Relaxed structures: TiAl3

In TiAl3, every Ti atom was replaced by Nb or Ta. Each began in the structure of TiAl3, and the atoms and the lattice relaxed within its symmetry.

TiAl3 (Cmmm), relaxed in optB88-vdW (VASP):
{"group": "Cmmm", "cell": {"a": 5.482, "b": 8.313, "c": 2.855}, "sites": [["Al", "2c", 0, 0.5, 0.5], ["Al", "4e", 0.25, 0.25, 0], ["Ti", "2d", 0, 0, 0.5]]}

TiAl3 (Cmmm), relaxed in LAK (VASP):
{"group": "Cmmm", "cell": {"a": 5.492, "b": 8.285, "c": 2.832}, "sites": [["Al", "2c", 0, 0.5, 0.5], ["Al", "4e", 0.25, 0.25, 0], ["Ti", "2d", 0, 0, 0.5]]}

NbAl3 (Cmmm), relaxed in r2SCAN (VASP):
{"group": "Cmmm", "cell": {"a": 5.453, "b": 8.33, "c": 2.857}, "sites": [["Al", "2c", 0, 0.5, 0.5], ["Al", "4e", 0.25, 0.25, 0], ["Nb", "2d", 0, 0, 0.5]]}

NbAl3 (Cmmm), relaxed in PBEsol (Quantum ESPRESSO):
{"group": "Cmmm", "cell": {"a": 5.456, "b": 8.29, "c": 2.855}, "sites": [["Al", "2c", 0, 0.5, 0.5], ["Al", "4e", 0.25, 0.25, 0], ["Nb", "2d", 0, 0, 0.5]]}

NbAl3 (Cmmm), relaxed in LAK (VASP):
{"group": "Cmmm", "cell": {"a": 5.479, "b": 8.394, "c": 2.876}, "sites": [["Al", "2c", 0, 0.5, 0.5], ["Al", "4e", 0.25, 0.25, 0], ["Nb", "2d", 0, 0, 0.5]]}

TaAl3 (Cmmm), relaxed in r2SCAN (VASP):
{"group": "Cmmm", "cell": {"a": 5.452, "b": 8.308, "c": 2.853}, "sites": [["Al", "2c", 0, 0.5, 0.5], ["Al", "4e", 0.25, 0.25, 0], ["Ta", "2d", 0, 0, 0.5]]}

TaAl3 (Cmmm), relaxed in PBEsol (Quantum ESPRESSO):
{"group": "Cmmm", "cell": {"a": 5.457, "b": 8.272, "c": 2.85}, "sites": [["Al", "2c", 0, 0.5, 0.5], ["Al", "4e", 0.25, 0.25, 0], ["Ta", "2d", 0, 0, 0.5]]}

TaAl3 (Cmmm), relaxed in optB88-vdW (VASP):
{"group": "Cmmm", "cell": {"a": 5.482, "b": 8.353, "c": 2.885}, "sites": [["Al", "2c", 0, 0.5, 0.5], ["Al", "4e", 0.25, 0.25, 0], ["Ta", "2d", 0, 0, 0.5]]}

TaAl3 (Cmmm), relaxed in LAK (VASP):
{"group": "Cmmm", "cell": {"a": 5.478, "b": 8.363, "c": 2.867}, "sites": [["Al", "2c", 0, 0.5, 0.5], ["Al", "4e", 0.25, 0.25, 0], ["Ta", "2d", 0, 0, 0.5]]}
